Crystal record: Ge6PbTe8 (R-3)

This crystal was modelled from Ge6SnTe8 (R-3) by replacing Sn by Pb.

VASP relaxed the cell in r2SCAN+rVV10, with PBE PAW potentials (Ge_d, Te, Pb_d), a 500 eV cutoff, Gaussian smearing of 0.1 eV. That geometry also served for MVS (VASP) and LDA (GPAW).

Computing times, on virtual CPUs of a shared Intel Xeon server
Method | k-points | One run
r2SCAN+rVV10 (VASP) | 5×5×5 | not given
LDA (GPAW) | 5×5×5 | 4.4 min on 4 CPUs
MVS (VASP) | 5×5×5 | not given
HSE06 (VASP) | 3×3×3 | not given
One run is the wall time to compute the 15-atom cell from scratch, at fixed geometry with those k-points, plus any analysis of its bands, orbitals and charges, which differs between methods.

A machine-learned potential finds that this structure, once disturbed, distorts and gains at least 21 meV per atom. MVS is the meta-GGA “made very simple”, a forerunner of SCAN. The density of states is a broadened average over interpolated bands, and can be 20% or more from the value at the Fermi level itself.

{"space_group": "R-3 (No. 148, hexagonal axes)", "abc_angstrom": [10.176, 10.176, 15.398], "angles": [90, 90, 120], "sites": [["Ge", "18f", 0.1132, 0.4383, 0.0446], ["Pb", "3a", 0, 0, 0], ["Te", "6c", 0, 0, 0.2785], ["Te", "18f", 0.2654, 0.2921, 0.0975]]}

Property | Method and value
Formation energy (eV/atom) | r2SCAN+rVV10 gives 0.004
Volume per atom (Å³) | r2SCAN+rVV10 gives 30.69
Density of states within 0.4 eV of E_F (states/eV per atom) | r2SCAN+rVV10 gives 0.36, MVS gives 0.31, LDA gives 0.40

It has no band gap in r2SCAN+rVV10, and the states at the Fermi level are mainly Te p.